Relaxed structures: Zr8Ti15VMo8

A second V atom was put on Ti sites at different distances from the first, in V-doped ZrTi2Mo. All runs used one cell of 32 atoms, in which the atoms and the lattice relaxed.

Zr8Ti15VMo8 (I4mm), relaxed in r2SCAN:
{"group": "I4mm", "cell": {"a": 9.122, "c": 13.807}, "sites": [["Mo", "8d", 0, 0.2461, 0.2405], ["Mo", "8d", 0, 0.2517, 0.7578], ["Ti", "2a", 0, 0, 0.3481], ["Ti", "2a", 0, 0, 0.6518], ["Ti", "2a", 0, 0, 0.859], ["Ti", "4b", 0, 0.5, 0.1456], ["Ti", "4b", 0, 0.5, 0.3538], ["Ti", "8c", 0.2472, 0.2472, 0.646], ["Ti", "8c", 0.2478, 0.2478, 0.3539], ["V", "2a", 0, 0, 0.1407], ["Zr", "8d", 0, 0.2453, 0.4998], ["Zr", "8d", 0, 0.2502, 0.0023]]}

Zr8Ti15VMo8 (I4mm), relaxed in PBEsol:
{"group": "I4mm", "cell": {"a": 9.002, "c": 13.67}, "sites": [["Mo", "8d", 0, 0.2461, 0.2425], ["Mo", "8d", 0, 0.2514, 0.7557], ["Ti", "2a", 0, 0, 0.3508], ["Ti", "2a", 0, 0, 0.6492], ["Ti", "2a", 0, 0, 0.8596], ["Ti", "4b", 0, 0.5, 0.1444], ["Ti", "4b", 0, 0.5, 0.3553], ["Ti", "8c", 0.2478, 0.2478, 0.6445], ["Ti", "8c", 0.2485, 0.2485, 0.3555], ["V", "2a", 0, 0, 0.1411], ["Zr", "8d", 0, 0.2469, 0.4998], ["Zr", "8d", 0, 0.2496, 0.0021]]}

Zr4Ti7VMo4 (I4mm), close pair, relaxed in r2SCAN:
{"group": "I4mm", "cell": {"a": 9.11, "c": 13.743}, "sites": [["Mo", "8d", 0, 0.2415, 0.2497], ["Mo", "8d", 0, 0.2517, 0.7503], ["Ti", "2a", 0, 0, 0.6452], ["Ti", "2a", 0, 0, 0.8552], ["Ti", "4b", 0, 0.5, 0.146], ["Ti", "4b", 0, 0.5, 0.3539], ["Ti", "8c", 0.2476, 0.2476, 0.6454], ["Ti", "8c", 0.2478, 0.2478, 0.8546], ["V", "2a", 0, 0, 0.1479], ["V", "2a", 0, 0, 0.3516], ["Zr", "8d", 0, 0.2476, 0.4969], ["Zr", "8d", 0, 0.2479, 0.0031]]}

Zr4Ti7VMo4 (I4mm), close pair, relaxed in PBEsol:
{"group": "I4mm", "cell": {"a": 8.994, "c": 13.601}, "sites": [["Mo", "8d", 0, 0.2425, 0.25], ["Mo", "8d", 0, 0.2518, 0.75], ["Ti", "2a", 0, 0, 0.6439], ["Ti", "2a", 0, 0, 0.8561], ["Ti", "4b", 0, 0.5, 0.1446], ["Ti", "4b", 0, 0.5, 0.3554], ["Ti", "8c", 0.2486, 0.2486, 0.644], ["Ti", "8c", 0.2486, 0.2486, 0.856], ["V", "2a", 0, 0, 0.1465], ["V", "2a", 0, 0, 0.3535], ["Zr", "8d", 0, 0.2476, 0.4973], ["Zr", "8d", 0, 0.2477, 0.0027]]}

Zr4Ti7VMo4 (I4/mmm), middle pair, relaxed in r2SCAN:
{"group": "I4/mmm", "cell": {"a": 9.099, "c": 13.777}, "sites": [["Mo", "16n", 0, 0.2474, 0.2401], ["Ti", "4e", 0, 0, 0.3482], ["Ti", "8g", 0, 0.5, 0.1454], ["Ti", "16m", 0.2473, 0.2473, 0.3544], ["V", "4e", 0, 0, 0.1404], ["Zr", "8i", 0, 0.2475, 0], ["Zr", "8j", 0, 0.2453, 0.5]]}

Zr4Ti7VMo4 (I4/mmm), middle pair, relaxed in PBEsol:
{"group": "I4/mmm", "cell": {"a": 8.983, "c": 13.638}, "sites": [["Mo", "16n", 0, 0.2473, 0.242], ["Ti", "4e", 0, 0, 0.3506], ["Ti", "8g", 0, 0.5, 0.1442], ["Ti", "16m", 0.248, 0.248, 0.356], ["V", "4e", 0, 0, 0.1406], ["Zr", "8i", 0, 0.2473, 0], ["Zr", "8j", 0, 0.247, 0.5]]}

Zr4Ti7VMo4 (C2/m), far pair, relaxed in r2SCAN (doubtful: the cells may differ in a second way, such as a distortion that only some of them made, so their differences needn't come from the stated change):
{"group": "C2/m", "cell": {"a": 12.855, "b": 12.846, "c": 9.203, "beta": 131.4}, "sites": [["Mo", "4h", 0, 0.1221, 0.5], ["Mo", "4h", 0, 0.3744, 0.5], ["Mo", "8j", 0.2439, 0.3772, 0.4809], ["Ti", "4i", 0.0083, 0.5, 0.2849], ["Ti", "4i", 0.0178, 0, 0.2955], ["Ti", "4i", 0.2333, 0.5, 0.7037], ["Ti", "8j", 0.0135, 0.2491, 0.2901], ["Ti", "8j", 0.2354, 0.2511, 0.7097], ["V", "4i", 0.2381, 0, 0.7132], ["Zr", "4g", 0, 0.1232, 0], ["Zr", "4g", 0, 0.3758, 0], ["Zr", "8j", 0.2478, 0.1239, 0.9956]]}

Zr4Ti7VMo4 (C2/m), far pair, relaxed in PBEsol (doubtful: the cells may differ in a second way, such as a distortion that only some of them made, so their differences needn't come from the stated change):
{"group": "C2/m", "cell": {"a": 12.698, "b": 12.701, "c": 9.093, "beta": 131.42}, "sites": [["Mo", "4h", 0, 0.1222, 0.5], ["Mo", "4h", 0, 0.3744, 0.5], ["Mo", "8j", 0.246, 0.3771, 0.4856], ["Ti", "4i", 0.0091, 0.5, 0.2836], ["Ti", "4i", 0.0151, 0, 0.2909], ["Ti", "4i", 0.2353, 0.5, 0.7082], ["Ti", "8j", 0.0126, 0.2493, 0.2873], ["Ti", "8j", 0.2369, 0.2505, 0.7124], ["V", "4i", 0.2383, 0, 0.714], ["Zr", "4g", 0, 0.1239, 0], ["Zr", "4g", 0, 0.3763, 0], ["Zr", "8j", 0.2486, 0.1241, 0.9963]]}
